Relaxed structures: MgHgZn4Te6

In MgHgZn4Te6, one Mg atom in 4 was replaced by Be or Au. All runs used one cell of 48 atoms, in which the atoms and the lattice relaxed.

MgHgZn4Te6 (P3m1), relaxed in r2SCAN+rVV10:
{"group": "P3m1", "cell": {"a": 4.373, "c": 21.759}, "sites": [["Hg", "1b", "1/3", "2/3", 0.3324], ["Mg", "1b", "1/3", "2/3", 0.9959], ["Te", "1a", 0, 0, 0.0443], ["Te", "1a", 0, 0, 0.386], ["Te", "1a", 0, 0, 0.7064], ["Te", "1b", "1/3", "2/3", 0.2042], ["Te", "1b", "1/3", "2/3", 0.5457], ["Te", "1b", "1/3", "2/3", 0.8676], ["Zn", "1a", 0, 0, 0.1658], ["Zn", "1a", 0, 0, 0.5069], ["Zn", "1a", 0, 0, 0.8277], ["Zn", "1b", "1/3", "2/3", 0.6671]]}

MgHgZn4Te6 (P3m1), relaxed in LC-ωPBE:
{"group": "P3m1", "cell": {"a": 4.333, "c": 21.538}, "sites": [["Hg", "1b", "1/3", "2/3", 0.6668], ["Mg", "1b", "1/3", "2/3", 0.0039], ["Te", "1a", 0, 0, 0.2941], ["Te", "1a", 0, 0, 0.6152], ["Te", "1a", 0, 0, 0.9547], ["Te", "1b", "1/3", "2/3", 0.1329], ["Te", "1b", "1/3", "2/3", 0.455], ["Te", "1b", "1/3", "2/3", 0.7946], ["Zn", "1a", 0, 0, 0.1726], ["Zn", "1a", 0, 0, 0.4938], ["Zn", "1a", 0, 0, 0.8331], ["Zn", "1b", "1/3", "2/3", 0.3334]]}

Be substituting for Mg in MgHgZn4Te6 (P3m1), 1 in 4, relaxed in r2SCAN:
{"group": "P3m1", "cell": {"a": 8.763, "c": 21.692}, "sites": [["Be", "1a", 0, 0, 0.9974], ["Hg", "1a", 0, 0, 0.3345], ["Hg", "3d", 0.0001, 0.5, 0.3295], ["Mg", "3d", 0.5004, 0.0007, 0.9968], ["Te", "1a", 0, 0, 0.2046], ["Te", "1a", 0, 0, 0.5456], ["Te", "1a", 0, 0, 0.8802], ["Te", "1b", "1/3", "2/3", 0.0435], ["Te", "1b", "1/3", "2/3", 0.3844], ["Te", "1b", "1/3", "2/3", 0.7077], ["Te", "3d", 0.0002, 0.5001, 0.8688], ["Te", "3d", 0.3069, 0.1534, 0.0381], ["Te", "3d", 0.331, 0.1655, 0.7094], ["Te", "3d", 0.3362, 0.1681, 0.3853], ["Te", "3d", 0.5, 0, 0.5469], ["Te", "3d", 0.5014, 0.0029, 0.2002], ["Zn", "1a", 0, 0, 0.6677], ["Zn", "1b", "1/3", "2/3", 0.165], ["Zn", "1b", "1/3", "2/3", 0.5069], ["Zn", "1b", "1/3", "2/3", 0.8294], ["Zn", "3d", 0.3268, 0.1634, 0.1609], ["Zn", "3d", 0.328, 0.164, 0.832], ["Zn", "3d", 0.3344, 0.1672, 0.5072], ["Zn", "3d", 0.5004, 0.0009, 0.6695]]}

Be substituting for Mg in MgHgZn4Te6 (P3m1), 1 in 4, relaxed in PBEsol:
{"group": "P3m1", "cell": {"a": 8.697, "c": 21.506}, "sites": [["Be", "1a", 0, 0, 0.9972], ["Hg", "1a", 0, 0, 0.335], ["Hg", "3d", 0.5001, 0.0001, 0.3296], ["Mg", "3d", 0.5007, 0.0013, 0.9968], ["Te", "1a", 0, 0, 0.2052], ["Te", "1a", 0, 0, 0.5452], ["Te", "1a", 0, 0, 0.8804], ["Te", "1b", "1/3", "2/3", 0.0443], ["Te", "1b", "1/3", "2/3", 0.384], ["Te", "1b", "1/3", "2/3", 0.7074], ["Te", "3d", 0, 0.5, 0.8681], ["Te", "3d", 0.0001, 0.5001, 0.5467], ["Te", "3d", 0.3047, 0.1523, 0.0384], ["Te", "3d", 0.3308, 0.1654, 0.7091], ["Te", "3d", 0.3366, 0.1683, 0.3852], ["Te", "3d", 0.5016, 0.0032, 0.2004], ["Zn", "1a", 0, 0, 0.6673], ["Zn", "1b", "1/3", "2/3", 0.1658], ["Zn", "1b", "1/3", "2/3", 0.5067], ["Zn", "1b", "1/3", "2/3", 0.8293], ["Zn", "3d", 0.3265, 0.1633, 0.1612], ["Zn", "3d", 0.3274, 0.1637, 0.8319], ["Zn", "3d", 0.3347, 0.1673, 0.5072], ["Zn", "3d", 0.5005, 0.001, 0.6695]]}

Be substituting for Mg in MgHgZn4Te6 (P3m1), 1 in 4, relaxed in r2SCAN+rVV10:
{"group": "P3m1", "cell": {"a": 8.711, "c": 21.591}, "sites": [["Be", "1a", 0, 0, 0.9973], ["Hg", "1a", 0, 0, 0.3347], ["Hg", "3d", 0.0002, 0.5001, 0.3292], ["Mg", "3d", 0.5005, 0.001, 0.9967], ["Te", "1a", 0, 0, 0.205], ["Te", "1a", 0, 0, 0.5454], ["Te", "1a", 0, 0, 0.8803], ["Te", "1b", "1/3", "2/3", 0.0438], ["Te", "1b", "1/3", "2/3", 0.3845], ["Te", "1b", "1/3", "2/3", 0.7076], ["Te", "3d", 0, 0.5, 0.5469], ["Te", "3d", 0.0001, 0.5, 0.8686], ["Te", "3d", 0.3067, 0.1534, 0.0384], ["Te", "3d", 0.3309, 0.1654, 0.7093], ["Te", "3d", 0.3366, 0.1683, 0.3854], ["Te", "3d", 0.5015, 0.003, 0.2003], ["Zn", "1a", 0, 0, 0.6674], ["Zn", "1b", "1/3", "2/3", 0.1653], ["Zn", "1b", "1/3", "2/3", 0.5069], ["Zn", "1b", "1/3", "2/3", 0.8293], ["Zn", "3d", 0.3266, 0.1633, 0.1611], ["Zn", "3d", 0.3276, 0.1638, 0.8318], ["Zn", "3d", 0.3346, 0.1673, 0.5072], ["Zn", "3d", 0.5005, 0.001, 0.6694]]}

Be substituting for Mg in MgHgZn4Te6 (P3m1), 1 in 4, relaxed in HSE06:
{"group": "P3m1", "cell": {"a": 8.798, "c": 21.709}, "sites": [["Be", "1a", 0, 0, 0.9975], ["Hg", "1a", 0, 0, 0.3344], ["Hg", "3d", 0.5001, 0.0003, 0.3299], ["Mg", "3d", 0.5004, 0.0008, 0.9974], ["Te", "1a", 0, 0, 0.2047], ["Te", "1a", 0, 0, 0.5451], ["Te", "1a", 0, 0, 0.8811], ["Te", "1b", "1/3", "2/3", 0.0433], ["Te", "1b", "1/3", "2/3", 0.3829], ["Te", "1b", "1/3", "2/3", 0.7078], ["Te", "3d", 0, 0.5, 0.5463], ["Te", "3d", 0.0002, 0.5001, 0.8695], ["Te", "3d", 0.3057, 0.1528, 0.0377], ["Te", "3d", 0.331, 0.1655, 0.7095], ["Te", "3d", 0.3358, 0.1679, 0.3839], ["Te", "3d", 0.5014, 0.0029, 0.2006], ["Zn", "1a", 0, 0, 0.6677], ["Zn", "1b", "1/3", "2/3", 0.1651], ["Zn", "1b", "1/3", "2/3", 0.5061], ["Zn", "1b", "1/3", "2/3", 0.8301], ["Zn", "3d", 0.3269, 0.1635, 0.1609], ["Zn", "3d", 0.3281, 0.164, 0.8328], ["Zn", "3d", 0.3345, 0.1672, 0.5065], ["Zn", "3d", 0.5005, 0.0009, 0.6695]]}

Be substituting for Mg in MgHgZn4Te6 (P3m1), 1 in 4, relaxed in LC-ωPBE:
{"group": "P3m1", "cell": {"a": 8.632, "c": 21.357}, "sites": [["Be", "1a", 0, 0, 0.9977], ["Hg", "1a", 0, 0, 0.3338], ["Hg", "3d", 0.5004, 0.0007, 0.3306], ["Mg", "3d", 0.5005, 0.001, 0.9969], ["Te", "1a", 0, 0, 0.2051], ["Te", "1a", 0, 0, 0.5449], ["Te", "1a", 0, 0, 0.88], ["Te", "1b", "1/3", "2/3", 0.0447], ["Te", "1b", "1/3", "2/3", 0.3832], ["Te", "1b", "1/3", "2/3", 0.707], ["Te", "3d", 0, 0.5, 0.5461], ["Te", "3d", 0.0002, 0.5001, 0.8682], ["Te", "3d", 0.3064, 0.1532, 0.0392], ["Te", "3d", 0.331, 0.1655, 0.7088], ["Te", "3d", 0.3349, 0.1675, 0.3842], ["Te", "3d", 0.5014, 0.0028, 0.2018], ["Zn", "1a", 0, 0, 0.6672], ["Zn", "1b", "1/3", "2/3", 0.1663], ["Zn", "1b", "1/3", "2/3", 0.506], ["Zn", "1b", "1/3", "2/3", 0.8291], ["Zn", "3d", 0.3276, 0.1638, 0.8318], ["Zn", "3d", 0.328, 0.164, 0.1621], ["Zn", "3d", 0.3344, 0.1672, 0.5064], ["Zn", "3d", 0.5005, 0.001, 0.6689]]}

Au substituting for Mg in MgHgZn4Te6 (P3m1), 1 in 4, spin-polarized, relaxed in r2SCAN:
{"group": "P3m1", "cell": {"a": 8.759, "c": 21.923}, "sites": [["Au", "1a", 0, 0, 0.9906], ["Hg", "1a", 0, 0, 0.3302], ["Hg", "3d", 0.5002, 0.0003, 0.3314], ["Mg", "3d", 0.5002, 0.0003, 0.9962], ["Te", "1a", 0, 0, 0.2034], ["Te", "1a", 0, 0, 0.5463], ["Te", "1a", 0, 0, 0.8681], ["Te", "1b", "1/3", "2/3", 0.0449], ["Te", "1b", "1/3", "2/3", 0.3863], ["Te", "1b", "1/3", "2/3", 0.7072], ["Te", "3d", 0, 0.5, 0.5462], ["Te", "3d", 0.3278, 0.1639, 0.0442], ["Te", "3d", 0.3326, 0.1663, 0.3863], ["Te", "3d", 0.3336, 0.1668, 0.7069], ["Te", "3d", 0.5002, 0.0004, 0.2042], ["Te", "3d", 0.5002, 0.0005, 0.8683], ["Zn", "1a", 0, 0, 0.668], ["Zn", "1b", "1/3", "2/3", 0.1653], ["Zn", "1b", "1/3", "2/3", 0.5073], ["Zn", "1b", "1/3", "2/3", 0.8289], ["Zn", "3d", 0.0001, 0.5001, 0.6678], ["Zn", "3d", 0.3315, 0.1658, 0.8286], ["Zn", "3d", 0.3332, 0.1666, 0.5074], ["Zn", "3d", 0.3337, 0.1668, 0.1636]]}

Au substituting for Mg in MgHgZn4Te6 (P3m1), 1 in 4, spin-polarized, relaxed in PBEsol:
{"group": "P3m1", "cell": {"a": 8.689, "c": 21.751}, "sites": [["Au", "1a", 0, 0, 0.9913], ["Hg", "1a", 0, 0, 0.3305], ["Hg", "3d", 0.5002, 0.0004, 0.3316], ["Mg", "3d", 0.5004, 0.0009, 0.9959], ["Te", "1a", 0, 0, 0.2037], ["Te", "1a", 0, 0, 0.5461], ["Te", "1a", 0, 0, 0.8687], ["Te", "1b", "1/3", "2/3", 0.0457], ["Te", "1b", "1/3", "2/3", 0.3862], ["Te", "1b", "1/3", "2/3", 0.7069], ["Te", "3d", 0, 0.5, 0.546], ["Te", "3d", 0.3261, 0.1631, 0.0446], ["Te", "3d", 0.3325, 0.1663, 0.3863], ["Te", "3d", 0.3334, 0.1667, 0.7066], ["Te", "3d", 0.5003, 0.0006, 0.2045], ["Te", "3d", 0.5003, 0.0006, 0.8674], ["Zn", "1a", 0, 0, 0.6677], ["Zn", "1b", "1/3", "2/3", 0.1661], ["Zn", "1b", "1/3", "2/3", 0.5072], ["Zn", "1b", "1/3", "2/3", 0.8286], ["Zn", "3d", 0.0001, 0.5, 0.6677], ["Zn", "3d", 0.3307, 0.1654, 0.8283], ["Zn", "3d", 0.3332, 0.1666, 0.5074], ["Zn", "3d", 0.3336, 0.1668, 0.1641]]}

Au substituting for Mg in MgHgZn4Te6 (P3m1), 1 in 4, spin-polarized, relaxed in r2SCAN+rVV10:
{"group": "P3m1", "cell": {"a": 8.703, "c": 21.828}, "sites": [["Au", "1a", 0, 0, 0.9903], ["Hg", "1a", 0, 0, 0.33], ["Hg", "3d", 0.5002, 0.0004, 0.3312], ["Mg", "3d", 0.5002, 0.0005, 0.996], ["Te", "1a", 0, 0, 0.2035], ["Te", "1a", 0, 0, 0.5464], ["Te", "1a", 0, 0, 0.868], ["Te", "1b", "1/3", "2/3", 0.0452], ["Te", "1b", "1/3", "2/3", 0.3865], ["Te", "1b", "1/3", "2/3", 0.7072], ["Te", "3d", 0.0001, 0.5, 0.5462], ["Te", "3d", 0.3275, 0.1638, 0.0444], ["Te", "3d", 0.3325, 0.1662, 0.3865], ["Te", "3d", 0.3336, 0.1668, 0.7069], ["Te", "3d", 0.5003, 0.0005, 0.8682], ["Te", "3d", 0.5003, 0.0005, 0.2044], ["Zn", "1a", 0, 0, 0.6679], ["Zn", "1b", "1/3", "2/3", 0.1655], ["Zn", "1b", "1/3", "2/3", 0.5073], ["Zn", "1b", "1/3", "2/3", 0.8288], ["Zn", "3d", 0.0001, 0.5001, 0.6677], ["Zn", "3d", 0.3315, 0.1658, 0.8284], ["Zn", "3d", 0.3332, 0.1666, 0.5075], ["Zn", "3d", 0.3337, 0.1668, 0.1638]]}

Au substituting for Mg in MgHgZn4Te6 (P3m1), 1 in 4, spin-polarized, relaxed in HSE06:
{"group": "P3m1", "cell": {"a": 8.795, "c": 21.95}, "sites": [["Au", "1a", 0, 0, 0.9925], ["Hg", "1a", 0, 0, 0.3306], ["Hg", "3d", 0.5001, 0.0002, 0.3317], ["Mg", "3d", 0.5002, 0.0004, 0.9964], ["Te", "1a", 0, 0, 0.2038], ["Te", "1a", 0, 0, 0.5457], ["Te", "1a", 0, 0, 0.8694], ["Te", "1b", "1/3", "2/3", 0.0444], ["Te", "1b", "1/3", "2/3", 0.3851], ["Te", "1b", "1/3", "2/3", 0.7073], ["Te", "3d", 0, 0.5, 0.5456], ["Te", "3d", 0.3287, 0.1643, 0.0439], ["Te", "3d", 0.3327, 0.1664, 0.385], ["Te", "3d", 0.3334, 0.1667, 0.707], ["Te", "3d", 0.5002, 0.0003, 0.2046], ["Te", "3d", 0.5003, 0.0006, 0.8686], ["Zn", "1a", 0, 0, 0.668], ["Zn", "1b", "1/3", "2/3", 0.1653], ["Zn", "1b", "1/3", "2/3", 0.5069], ["Zn", "1b", "1/3", "2/3", 0.8295], ["Zn", "3d", 0, 0.5, 0.6679], ["Zn", "3d", 0.3305, 0.1652, 0.8292], ["Zn", "3d", 0.3332, 0.1666, 0.5069], ["Zn", "3d", 0.3338, 0.1669, 0.1638]]}
